Relaxed structures: PtCuGaAl

In PtCuGaAl, every Al atom was replaced by Mg, Zn, Cd or In. Each began in the structure of PtCuGaAl, and the atoms and the lattice relaxed within its symmetry.

PtCuGaAl (F-43m), unstable to distortion according to a learned potential, relaxed in rSCAN (GPAW):
{"group": "F-43m", "cell": {"a": 6.057}, "sites": [["Al", "4d", 0.25, 0.25, 0.75], ["Cu", "4b", 0, 0, 0.5], ["Ga", "4c", 0.25, 0.25, 0.25], ["Pt", "4a", 0, 0, 0]]}

PtCuGaAl (F-43m), unstable to distortion according to a learned potential, relaxed in mBEEF (VASP):
{"group": "F-43m", "cell": {"a": 6.007}, "sites": [["Al", "4d", 0.25, 0.25, 0.75], ["Cu", "4b", 0, 0, 0.5], ["Ga", "4c", 0.25, 0.25, 0.25], ["Pt", "4a", 0, 0, 0]]}

PtCuGaMg (F-43m), relaxed in PBEsol (our DFT code):
{"group": "F-43m", "cell": {"a": 6.124}, "sites": [["Cu", "4b", 0, 0, 0.5], ["Ga", "4c", 0.25, 0.25, 0.25], ["Mg", "4d", 0.25, 0.25, 0.75], ["Pt", "4a", 0, 0, 0]]}

PtCuGaMg (F-43m), relaxed in mBEEF (VASP):
{"group": "F-43m", "cell": {"a": 6.109}, "sites": [["Cu", "4b", 0, 0, 0.5], ["Ga", "4c", 0.25, 0.25, 0.25], ["Mg", "4d", 0.25, 0.25, 0.75], ["Pt", "4a", 0, 0, 0]]}

PtCuGaMg (F-43m), relaxed in HSE06 (our DFT code):
{"group": "F-43m", "cell": {"a": 6.167}, "sites": [["Cu", "4b", 0, 0, 0.5], ["Ga", "4c", 0.25, 0.25, 0.25], ["Mg", "4d", 0.25, 0.25, 0.75], ["Pt", "4a", 0, 0, 0]]}

PtCuGaZn (F-43m), relaxed in PBEsol (our DFT code):
{"group": "F-43m", "cell": {"a": 6.012}, "sites": [["Cu", "4b", 0, 0, 0.5], ["Ga", "4c", 0.25, 0.25, 0.25], ["Pt", "4a", 0, 0, 0], ["Zn", "4d", 0.25, 0.25, 0.75]]}

PtCuGaZn (F-43m), relaxed in mBEEF (VASP):
{"group": "F-43m", "cell": {"a": 6.002}, "sites": [["Cu", "4b", 0, 0, 0.5], ["Ga", "4c", 0.25, 0.25, 0.25], ["Pt", "4a", 0, 0, 0], ["Zn", "4d", 0.25, 0.25, 0.75]]}

PtCuGaZn (F-43m), relaxed in HSE06 (our DFT code):
{"group": "F-43m", "cell": {"a": 6.067}, "sites": [["Cu", "4b", 0, 0, 0.5], ["Ga", "4c", 0.25, 0.25, 0.25], ["Pt", "4a", 0, 0, 0], ["Zn", "4d", 0.25, 0.25, 0.75]]}

PtCuGaCd (F-43m), unstable to distortion according to a learned potential, relaxed in PBEsol (our DFT code):
{"group": "F-43m", "cell": {"a": 6.231}, "sites": [["Cd", "4d", 0.25, 0.25, 0.75], ["Cu", "4b", 0, 0, 0.5], ["Ga", "4c", 0.25, 0.25, 0.25], ["Pt", "4a", 0, 0, 0]]}

PtCuGaCd (F-43m), unstable to distortion according to a learned potential, relaxed in mBEEF (VASP):
{"group": "F-43m", "cell": {"a": 6.244}, "sites": [["Cd", "4d", 0.25, 0.25, 0.75], ["Cu", "4b", 0, 0, 0.5], ["Ga", "4c", 0.25, 0.25, 0.25], ["Pt", "4a", 0, 0, 0]]}

PtCuGaCd (F-43m), unstable to distortion according to a learned potential, relaxed in HSE06 (our DFT code):
{"group": "F-43m", "cell": {"a": 6.289}, "sites": [["Cd", "4d", 0.25, 0.25, 0.75], ["Cu", "4b", 0, 0, 0.5], ["Ga", "4c", 0.25, 0.25, 0.25], ["Pt", "4a", 0, 0, 0]]}

PtCuGaIn (F-43m), unstable to distortion according to a learned potential, relaxed in PBEsol (our DFT code):
{"group": "F-43m", "cell": {"a": 6.299}, "sites": [["Cu", "4b", 0, 0, 0.5], ["Ga", "4c", 0.25, 0.25, 0.25], ["In", "4d", 0.25, 0.25, 0.75], ["Pt", "4a", 0, 0, 0]]}

PtCuGaIn (F-43m), unstable to distortion according to a learned potential, relaxed in LDA (Quantum ESPRESSO):
{"group": "F-43m", "cell": {"a": 6.229}, "sites": [["Cu", "4b", 0, 0, 0.5], ["Ga", "4c", 0.25, 0.25, 0.25], ["In", "4d", 0.25, 0.25, 0.75], ["Pt", "4a", 0, 0, 0]]}

PtCuGaIn (F-43m), unstable to distortion according to a learned potential, relaxed in rSCAN (GPAW):
{"group": "F-43m", "cell": {"a": 6.322}, "sites": [["Cu", "4b", 0, 0, 0.5], ["Ga", "4c", 0.25, 0.25, 0.25], ["In", "4d", 0.25, 0.25, 0.75], ["Pt", "4a", 0, 0, 0]]}

PtCuGaIn (F-43m), unstable to distortion according to a learned potential, relaxed in mBEEF (VASP):
{"group": "F-43m", "cell": {"a": 6.287}, "sites": [["Cu", "4b", 0, 0, 0.5], ["Ga", "4c", 0.25, 0.25, 0.25], ["In", "4d", 0.25, 0.25, 0.75], ["Pt", "4a", 0, 0, 0]]}

PtCuGaIn (F-43m), unstable to distortion according to a learned potential, relaxed in HSE06 (our DFT code):
{"group": "F-43m", "cell": {"a": 6.343}, "sites": [["Cu", "4b", 0, 0, 0.5], ["Ga", "4c", 0.25, 0.25, 0.25], ["In", "4d", 0.25, 0.25, 0.75], ["Pt", "4a", 0, 0, 0]]}

PtCuGaZn (F-43m), held on the lattice of PtCuGaAl, relaxed in r2SCAN (our DFT code):
{"group": "F-43m", "cell": {"a": 6.05}, "sites": [["Cu", "4b", 0, 0, 0.5], ["Ga", "4c", 0.25, 0.25, 0.25], ["Pt", "4a", 0, 0, 0], ["Zn", "4d", 0.25, 0.25, 0.75]]}

PtCuGaZn (F-43m), held on the lattice of PtCuGaAl, relaxed in PBEsol (our DFT code):
{"group": "F-43m", "cell": {"a": 6.038}, "sites": [["Cu", "4b", 0, 0, 0.5], ["Ga", "4c", 0.25, 0.25, 0.25], ["Pt", "4a", 0, 0, 0], ["Zn", "4d", 0.25, 0.25, 0.75]]}

PtCuGaZn (F-43m), held on the lattice of PtCuGaAl, relaxed in mBEEF (VASP):
{"group": "F-43m", "cell": {"a": 6.007}, "sites": [["Cu", "4b", 0, 0, 0.5], ["Ga", "4c", 0.25, 0.25, 0.25], ["Pt", "4a", 0, 0, 0], ["Zn", "4d", 0.25, 0.25, 0.75]]}

PtCuGaZn (F-43m), held on the lattice of PtCuGaAl, relaxed in HSE06 (our DFT code):
{"group": "F-43m", "cell": {"a": 6.068}, "sites": [["Cu", "4b", 0, 0, 0.5], ["Ga", "4c", 0.25, 0.25, 0.25], ["Pt", "4a", 0, 0, 0], ["Zn", "4d", 0.25, 0.25, 0.75]]}
